Crystal record: Ba2SnGeF8 (P4mm)

The starting structure is that of BaSnF4 (P4/nmm), with 1/2 of the Sn replaced by Ge in one ordered arrangement.

r2SCAN+rVV10: meta-GGA DFT (our DFT code), gave the structure
HSE06@PBE: hybrid DFT (GPAW), at the r2SCAN+rVV10 geometry
rVV10: plane-wave DFT (our DFT code), relaxed for itself
LDA: plane-wave DFT (VASP), at the r2SCAN+rVV10 geometry

Computing times, on virtual CPUs of a shared Intel Xeon (Granite Rapids) server
Method | k-points | One run
r2SCAN+rVV10 (our DFT code) | 6×6×3 | 51 s on 1 CPU
r2SCAN+rVV10 (VASP) | 6×6×3 | not given
rVV10 (our DFT code) | 6×6×3 | 33 s on 1 CPU
LDA (VASP) | 6×6×3 | not given
r2SCAN+SOC (our DFT code) | 6×6×3 | 7.6 min on 1 CPU
HSE06@PBE (GPAW) | 3×3×1 | not given
One run is the wall time to compute the 12-atom cell from scratch, at fixed geometry with those k-points, plus any analysis of its bands, orbitals and charges, which differs between methods.

A machine-learned potential finds that this structure, once disturbed, distorts and gains at least 10 meV per atom. A review of the runs doubts the harmonic-mean electron mass from r2SCAN+SOC (our DFT code), as the result may have an error that comes from the set-up or the analysis.

Property | r2SCAN+rVV10 | HSE06@PBE | rVV10 | LDA
Band gap (eV) | 3.93 | 4.47 | 3.48 | 3.47
Formation energy (eV/atom) | −3.321 | n/a | −3.220 | n/a
Volume per atom (Å³) | 16.12 | n/a | 16.75 | n/a
Harmonic-mean electron mass (m_e) | 0.667 | n/a | 0.667 | n/a
Harmonic-mean hole mass (m_e) | 2.94 | n/a | 3.18 | n/a

In r2SCAN+rVV10 the gap is direct; the valence edge is mainly Sn s and F p; the conduction edge is mainly Ge p and Sn p.

Tetragonal, P4mm (No. 99), with a = 4.270 Å, c = 10.606 Å
F 2c (0, 1/2, 0.8251), 2c (0, 1/2, 0.1732), 2c (0, 1/2, 0.4960), 1a (0, 0, 0.3036), 1b (1/2, 1/2, 0.6922)
Ge 1a (0, 0, 0.1292)
Sn 1b (1/2, 1/2, 0.8903)
Ba 1a (0, 0, 0.6401), 1b (1/2, 1/2, 0.3559)

Sn has 5 F at 2.10 to 2.24 Å; Ge has 5 F at 1.85 to 2.19 Å.